Relaxed structures: LuAu2In

Films of LuAu2In with (110) faces were cut to different thicknesses. Each has the bulk's composition, and bare surfaces. The in-plane lattice was held at the bulk's, and all atoms relaxed.

The (110) surface of LuAu2In (Fm-3m), 4.9 Å film, relaxed in PBE (VASP):
8
Lattice="4.9033 0 0 0 6.9343 0 0 0 15.4511" pbc="T T F"
In 2.452 3.467 6.099
Au 0 1.541 6.262
Au 0 5.394 6.262
Lu 2.452 0 7.077
Lu 0 3.467 8.374
Au 2.452 1.926 9.189
Au 2.452 5.008 9.189
In 0 0 9.352

The (110) surface of LuAu2In (Fm-3m), 7.4 Å film, relaxed in PBE (VASP):
12
Lattice="4.9033 0 0 0 6.9343 0 0 0 17.9021" pbc="T T F"
In 2.452 3.467 6.263
Au 0 1.749 6.486
Au 0 5.185 6.486
Lu 2.452 0 6.651
In 0 0 8.951
Au 2.452 1.828 8.951
Lu 0 3.467 8.951
Au 2.452 5.106 8.951
Lu 2.452 0 11.251
Au 0 1.749 11.416
Au 0 5.185 11.416
In 2.452 3.467 11.639

The (110) surface of LuAu2In (Fm-3m), 9.8 Å film, relaxed in PBE (VASP):
16
Lattice="4.9033 0 0 0 6.9343 0 0 0 20.3532" pbc="T T F"
Au 0 1.706 6.428
In 2.452 3.467 6.368
Au 0 5.229 6.428
Lu 2.452 0 6.603
Lu 0 3.467 8.834
In 0 0 8.974
Au 2.452 1.719 8.995
Au 2.452 5.215 8.995
Au 0 1.748 11.359
In 2.452 3.467 11.379
Au 0 5.186 11.359
Lu 2.452 0 11.519
Lu 0 3.467 13.75
Au 2.452 1.762 13.925
Au 2.452 5.173 13.925
In 0 0 13.985
